Crystal record: Cs3CuMnO4 (Cmcm)

The starting structure is that of K3Cu2O4 (Cmcm), with the Cu on one of its sites replaced by Mn, and K replaced by Cs.

Method
VASP relaxed the atoms and the lattice in PBE+U, with PBE PAW potentials (O, Mn_pv, Cu, Cs_sv), a 520 eV cutoff, Gaussian smearing of 0.05 eV, U = 3.9 eV on Mn d and 4×4×2 k-points along the computed cell's own vectors. r2SCAN was run once at that geometry, with no U, from the same starting spins. The spins are collinear and spin–orbit coupling is left out, so no moment has an orbital part. An atom's moment is the part within a sphere round it, so the atoms' moments needn't add up to the cell's. In a test, such moments on V to Ni lay typically 0.2 to 0.4 μB from measured ordered moments. In a test, a search of spin orders like the one below ended with antiparallel spins for three in four known antiferromagnets, and with parallel ones for seven in eight ferromagnets.

Computing times, on virtual CPUs of a shared Intel Xeon server
Method | k-points | Work | Runs | Total CPU time
PBE+U (VASP) | 4×4×2 | 1 cell of 18 atoms, relaxed | 6 | 2.5 h
r2SCAN (VASP) | 4×4×2 | 1 cell of 18 atoms, fixed geometry | 1 | 56 min
A total includes any relaxation, mostly from another method's geometry, and further runs for band edges, spin states, other properties or references, whose cells and meshes can differ.

The PBE+U formation energy is against the pure elements, each relaxed by the same method but with no U on Mn. It includes the fitted corrections of Wang et al. (2021) that the Materials Project uses: −0.687 eV for each O and −1.668 eV for each Mn. In a test on known compounds, such values lay typically 0.05 eV per atom from measured enthalpies, and over 0.18 in one case of ten. It doesn't show whether the crystal is stable against other compounds.

Structure
The crystal is orthorhombic (Cmcm). Its 18-atom cell in fractional coordinates:
a, b, c = 6.224, 6.224, 11.376 Å; α, β, γ = 90°, 90°, 115.88°
O 0.2465 0.1461 0.1157
O 0.1461 0.2465 0.8843
O 0.2465 0.1461 0.3843
O 0.1461 0.2465 0.6157
O 0.7535 0.8539 0.8843
O 0.8539 0.7535 0.1157
O 0.7535 0.8539 0.6157
O 0.8539 0.7535 0.3843
Mn 0 0 0
Mn 0 0 0.5
Cu 0.9493 0.0507 0.75
Cu 0.0507 0.9493 0.25
Cs 0.6528 0.3472 0.9211
Cs 0.3472 0.6528 0.0789
Cs 0.6528 0.3472 0.5789
Cs 0.3472 0.6528 0.4211
Cs 0.3106 0.6894 0.75
Cs 0.6894 0.3106 0.25

Spin moments in μB, in the same order of atoms:
PBE+U: −0.11 0.08 −0.11 0.08 0.08 −0.11 0.08 −0.11 3.80 3.80 0.50 −0.47 0.00 0.01 0.00 0.01 0.00 0.00
r2SCAN: −0.09 0.12 −0.09 0.12 0.12 −0.09 0.12 −0.09 3.62 3.62 0.57 −0.53 0.00 0.01 0.00 0.01 0.00 0.00

Results
Property | Method and value
Net spin moment of the 18-atom cell | PBE+U gives 8.00 μB, r2SCAN gives 8.01 μB
Formation energy | PBE+U gives −1.537 eV/atom
Volume | PBE+U gives 22.02 Å³ per atom

In PBE+U the state given has antiparallel spins that don't cancel, and a gap at the computed k-points. Its spins started with sizes of 5 μB on Mn and 1 μB on Cu. The crystal was first relaxed from a start with parallel spins, and two other patterns of signs were then tried at that geometry. The lower lay 8 meV per atom of Cu or Mn below the first state, so it was relaxed in its turn and is the one given. The first had parallel spins, with a net moment of 10.00 μB for this cell. So small a difference leaves the true order open. The relaxation kept the symmetry of the atoms and their starting spins. Any distortions of under 0.02 Å were then averaged out.